Relaxed structures: TaN

In TaN, every Ta atom was replaced by V or Nb. Each began in the structure of TaN, and the atoms and the lattice relaxed within its symmetry.

TaN (P-62m), relaxed in vdW-DF-cx (VASP):
{"group": "P-62m", "cell": {"a": 5.194, "c": 2.907}, "sites": [["N", "3f", 0, 0.3935, 0], ["Ta", "1a", 0, 0, 0], ["Ta", "2d", "1/3", "2/3", 0.5]]}

VN (P-62m), relaxed in PBEsol (our DFT code):
{"group": "P-62m", "cell": {"a": 4.857, "c": 2.652}, "sites": [["N", "3f", 0, 0.3841, 0], ["V", "1a", 0, 0, 0], ["V", "2d", "1/3", "2/3", 0.5]]}

VN (P-62m), relaxed in vdW-DF-cx (VASP):
{"group": "P-62m", "cell": {"a": 4.873, "c": 2.66}, "sites": [["N", "3f", 0, 0.3842, 0], ["V", "1a", 0, 0, 0], ["V", "2d", "1/3", "2/3", 0.5]]}

VN (P-62m), relaxed in PBE (SIESTA):
{"group": "P-62m", "cell": {"a": 4.923, "c": 2.692}, "sites": [["N", "3f", 0, 0.3828, 0], ["V", "1a", 0, 0, 0], ["V", "2d", "1/3", "2/3", 0.5]]}

NbN (P-62m), relaxed in PBEsol (our DFT code):
{"group": "P-62m", "cell": {"a": 5.193, "c": 2.889}, "sites": [["N", "3f", 0, 0.3917, 0], ["Nb", "1a", 0, 0, 0], ["Nb", "2d", "1/3", "2/3", 0.5]]}

NbN (P-62m), relaxed in vdW-DF-cx (VASP):
{"group": "P-62m", "cell": {"a": 5.202, "c": 2.896}, "sites": [["N", "3f", 0, 0.3919, 0], ["Nb", "1a", 0, 0, 0], ["Nb", "2d", "1/3", "2/3", 0.5]]}

NbN (P-62m), relaxed in PBE (SIESTA):
{"group": "P-62m", "cell": {"a": 5.253, "c": 2.918}, "sites": [["N", "3f", 0, 0.3904, 0], ["Nb", "1a", 0, 0, 0], ["Nb", "2d", "1/3", "2/3", 0.5]]}

VN (P-62m), held on the lattice of TaN, relaxed in PBEsol (our DFT code):
{"group": "P-62m", "cell": {"a": 5.178, "c": 2.897}, "sites": [["N", "3f", 0, 0.3734, 0], ["V", "1a", 0, 0, 0], ["V", "2d", "1/3", "2/3", 0.5]]}

VN (P-62m), held on the lattice of TaN, relaxed in vdW-DF-cx (VASP):
{"group": "P-62m", "cell": {"a": 5.194, "c": 2.907}, "sites": [["N", "3f", 0, 0.3733, 0], ["V", "1a", 0, 0, 0], ["V", "2d", "1/3", "2/3", 0.5]]}

VN (P-62m), held on the lattice of TaN, relaxed in r2SCAN (our DFT code):
{"group": "P-62m", "cell": {"a": 5.2, "c": 2.911}, "sites": [["N", "3f", 0, 0.371, 0], ["V", "1a", 0, 0, 0], ["V", "2d", "1/3", "2/3", 0.5]]}

VN (P-62m), held on the lattice of TaN, relaxed in PBE (SIESTA):
{"group": "P-62m", "cell": {"a": 5.236, "c": 2.925}, "sites": [["N", "3f", 0, 0.3722, 0], ["V", "1a", 0, 0, 0], ["V", "2d", "1/3", "2/3", 0.5]]}
